Relaxed structures: KSr2O6I

Biaxial strain was applied to KSr2O6I in the (11-20) plane. Positive strain is tensile. Indices refer to the conventional cell of the ordered crystal (R-3). The atoms and the rest of the lattice relaxed, so that the only stress is the imposed one.

KSr2O6I (R-3), relaxed in PBEsol (our DFT code):
{"group": "R-3", "cell": {"a": 6.138, "c": 14.126}, "sites": [["I", "3b", 0, 0, 0.5], ["K", "3a", 0, 0, 0], ["O", "18f", 0.0274, 0.2628, 0.5786], ["Sr", "6c", 0, 0, 0.2653]]}

KSr2O6I (R-3), relaxed in LDA (SIESTA):
{"group": "R-3", "cell": {"a": 6.104, "c": 13.858}, "sites": [["I", "3b", 0, 0, 0.5], ["K", "3a", 0, 0, 0], ["O", "18f", 0.0362, 0.2732, 0.5818], ["Sr", "6c", 0, 0, 0.2615]]}

KSr2O6I (R-3), -1.5% biaxial strain in the (11-20) plane, relaxed in r2SCAN (our DFT code):
{"group": "P-1", "cell": {"a": 5.788, "b": 5.812, "c": 5.923, "alpha": 62.91, "beta": 64.19, "gamma": 63.13}, "sites": [["I", "1h", 0.5, 0.5, 0.5], ["K", "1a", 0, 0, 0], ["O", "2i", 0.1894, 0.6929, 0.3833], ["O", "2i", 0.31, 0.6058, 0.8072], ["O", "2i", 0.3893, 0.1883, 0.6745], ["Sr", "2i", 0.2542, 0.2631, 0.2651]]}

KSr2O6I (R-3), -1.5% biaxial strain in the (11-20) plane, relaxed in PBEsol (our DFT code):
{"group": "P-1", "cell": {"a": 5.784, "b": 5.805, "c": 5.911, "alpha": 62.86, "beta": 64.14, "gamma": 63.11}, "sites": [["I", "1h", 0.5, 0.5, 0.5], ["K", "1a", 0, 0, 0], ["O", "2i", 0.1851, 0.6919, 0.386], ["O", "2i", 0.3116, 0.6041, 0.8111], ["O", "2i", 0.3914, 0.1842, 0.6754], ["Sr", "2i", 0.2567, 0.2651, 0.2666]]}

KSr2O6I (R-3), -1.5% biaxial strain in the (11-20) plane, relaxed in LDA (SIESTA) (doubtful: the cells may differ in a second way, such as a distortion that only some of them made, so their differences needn't come from the stated change):
{"group": "P-1", "cell": {"a": 5.616, "b": 5.723, "c": 5.923, "alpha": 63.47, "beta": 64.78, "gamma": 63.69}, "sites": [["I", "1h", 0.5, 0.5, 0.5], ["K", "1a", 0, 0, 0], ["O", "2i", 0.1826, 0.6957, 0.3662], ["O", "2i", 0.2822, 0.6118, 0.8141], ["O", "2i", 0.3855, 0.176, 0.6669], ["Sr", "2i", 0.2425, 0.2656, 0.2644]]}

KSr2O6I (R-3), -0.75% biaxial strain in the (11-20) plane, relaxed in r2SCAN (our DFT code):
{"group": "P-1", "cell": {"a": 5.84, "b": 5.856, "c": 5.916, "alpha": 62.86, "beta": 63.5, "gamma": 62.97}, "sites": [["I", "1h", 0.5, 0.5, 0.5], ["K", "1a", 0, 0, 0], ["O", "2i", 0.1901, 0.6891, 0.3865], ["O", "2i", 0.3115, 0.6068, 0.8086], ["O", "2i", 0.3905, 0.1892, 0.6787], ["Sr", "2i", 0.2583, 0.2633, 0.2644]]}

KSr2O6I (R-3), -0.75% biaxial strain in the (11-20) plane, relaxed in PBEsol (our DFT code):
{"group": "P-1", "cell": {"a": 5.838, "b": 5.849, "c": 5.902, "alpha": 62.82, "beta": 63.46, "gamma": 62.94}, "sites": [["I", "1h", 0.5, 0.5, 0.5], ["K", "1a", 0, 0, 0], ["O", "2i", 0.1857, 0.6881, 0.3897], ["O", "2i", 0.3136, 0.6049, 0.8126], ["O", "2i", 0.3927, 0.1851, 0.6795], ["Sr", "2i", 0.261, 0.2652, 0.2661]]}

KSr2O6I (R-3), -0.75% biaxial strain in the (11-20) plane, relaxed in LDA (SIESTA) (doubtful: the cells may differ in a second way, such as a distortion that only some of them made, so their differences needn't come from the stated change):
{"group": "P-1", "cell": {"a": 5.645, "b": 5.767, "c": 5.934, "alpha": 63.43, "beta": 64.05, "gamma": 63.51}, "sites": [["I", "1h", 0.5, 0.5, 0.5], ["K", "1a", 0, 0, 0], ["O", "2i", 0.1858, 0.6911, 0.3644], ["O", "2i", 0.2758, 0.6119, 0.815], ["O", "2i", 0.3884, 0.1761, 0.6662], ["Sr", "2i", 0.2434, 0.2669, 0.2643]]}

KSr2O6I (R-3), +0.75% biaxial strain in the (11-20) plane, relaxed in r2SCAN (our DFT code):
{"group": "P-1", "cell": {"a": 5.885, "b": 5.945, "c": 5.96, "alpha": 62.64, "beta": 62.09, "gamma": 62.74}, "sites": [["I", "1h", 0.5, 0.5, 0.5], ["K", "1a", 0, 0, 0], ["O", "2i", 0.1894, 0.3889, 0.6819], ["O", "2i", 0.3074, 0.8089, 0.6076], ["O", "2i", 0.3966, 0.6804, 0.1902], ["Sr", "2i", 0.2613, 0.2632, 0.2678]]}

KSr2O6I (R-3), +0.75% biaxial strain in the (11-20) plane, relaxed in PBEsol (our DFT code):
{"group": "P-1", "cell": {"a": 5.89, "b": 5.937, "c": 5.942, "alpha": 62.61, "beta": 62.1, "gamma": 62.72}, "sites": [["I", "1h", 0.5, 0.5, 0.5], ["K", "1a", 0, 0, 0], ["O", "2i", 0.1845, 0.3935, 0.683], ["O", "2i", 0.3121, 0.8134, 0.6044], ["O", "2i", 0.398, 0.6802, 0.1863], ["Sr", "2i", 0.2647, 0.2656, 0.2691]]}

KSr2O6I (R-3), +0.75% biaxial strain in the (11-20) plane, relaxed in LDA (SIESTA) (doubtful: the cells may differ in a second way, such as a distortion that only some of them made, so their differences needn't come from the stated change):
{"group": "P-1", "cell": {"a": 5.637, "b": 5.854, "c": 6.003, "alpha": 63.38, "beta": 62.16, "gamma": 62.96}, "sites": [["I", "1h", 0.5, 0.5, 0.5], ["K", "1a", 0, 0, 0], ["O", "2i", 0.191, 0.3561, 0.6657], ["O", "2i", 0.2493, 0.8137, 0.6212], ["O", "2i", 0.4029, 0.675, 0.1787], ["Sr", "2i", 0.2438, 0.257, 0.2731]]}

KSr2O6I (R-3), +1.5% biaxial strain in the (11-20) plane, relaxed in r2SCAN (our DFT code) (doubtful: the cells may differ in a second way, such as a distortion that only some of them made, so their differences needn't come from the stated change):
{"group": "P-1", "cell": {"a": 5.776, "b": 5.989, "c": 6.025, "alpha": 91.25, "beta": 117.88, "gamma": 117.58}, "sites": [["I", "1g", 0, 0.5, 0.5], ["K", "1a", 0, 0, 0], ["O", "2i", 0.1326, 0.8031, 0.3886], ["O", "2i", 0.136, 0.3627, 0.3382], ["O", "2i", 0.3971, 0.6654, 0.8136], ["Sr", "2i", 0.4824, 0.26, 0.7235]]}

KSr2O6I (R-3), +1.5% biaxial strain in the (11-20) plane, relaxed in PBEsol (our DFT code):
{"group": "P-1", "cell": {"a": 5.882, "b": 5.982, "c": 5.996, "alpha": 62.43, "beta": 61.4, "gamma": 62.68}, "sites": [["I", "1h", 0.5, 0.5, 0.5], ["K", "1a", 0, 0, 0], ["O", "2i", 0.1833, 0.3919, 0.6811], ["O", "2i", 0.3065, 0.8127, 0.6028], ["O", "2i", 0.403, 0.6757, 0.1863], ["Sr", "2i", 0.2631, 0.2657, 0.2729]]}

KSr2O6I (R-3), +1.5% biaxial strain in the (11-20) plane, relaxed in LDA (SIESTA) (doubtful: the cells may differ in a second way, such as a distortion that only some of them made, so their differences needn't come from the stated change):
{"group": "P-1", "cell": {"a": 5.658, "b": 5.898, "c": 5.986, "alpha": 91.27, "beta": 117.67, "gamma": 117.14}, "sites": [["I", "1g", 0, 0.5, 0.5], ["K", "1a", 0, 0, 0], ["O", "2i", 0.1344, 0.8133, 0.3806], ["O", "2i", 0.1425, 0.3557, 0.3333], ["O", "2i", 0.4151, 0.6703, 0.8209], ["Sr", "2i", 0.4824, 0.2583, 0.7246]]}

KSr2O6I (R-3), +1.5% biaxial strain in the (11-20) plane, other dimensions held, relaxed in r2SCAN (our DFT code):
{"group": "P-1", "cell": {"a": 5.965, "b": 5.965, "c": 5.989, "alpha": 62.68, "beta": 62.68, "gamma": 62.04}, "sites": [["I", "1h", 0.5, 0.5, 0.5], ["K", "1a", 0, 0, 0], ["O", "2i", 0.1904, 0.3971, 0.6783], ["O", "2i", 0.3153, 0.8116, 0.6041], ["O", "2i", 0.3971, 0.6829, 0.19], ["Sr", "2i", 0.2675, 0.2646, 0.2659]]}

KSr2O6I (R-3), +1.5% biaxial strain in the (11-20) plane, other dimensions held, relaxed in PBEsol (our DFT code):
{"group": "P-1", "cell": {"a": 5.958, "b": 5.958, "c": 5.982, "alpha": 62.65, "beta": 62.65, "gamma": 62.01}, "sites": [["I", "1h", 0.5, 0.5, 0.5], ["K", "1a", 0, 0, 0], ["O", "2i", 0.186, 0.4004, 0.6775], ["O", "2i", 0.3167, 0.8162, 0.6008], ["O", "2i", 0.4, 0.6815, 0.1857], ["Sr", "2i", 0.2699, 0.267, 0.268]]}

KSr2O6I (R-3), +1.5% biaxial strain in the (11-20) plane, other dimensions held, relaxed in LDA (SIESTA):
{"group": "P-1", "cell": {"a": 5.873, "b": 5.873, "c": 5.897, "alpha": 63.25, "beta": 63.25, "gamma": 62.61}, "sites": [["I", "1h", 0.5, 0.5, 0.5], ["K", "1a", 0, 0, 0], ["O", "2i", 0.182, 0.3862, 0.6848], ["O", "2i", 0.3084, 0.8206, 0.614], ["O", "2i", 0.3871, 0.6889, 0.181], ["Sr", "2i", 0.2662, 0.2633, 0.2646]]}
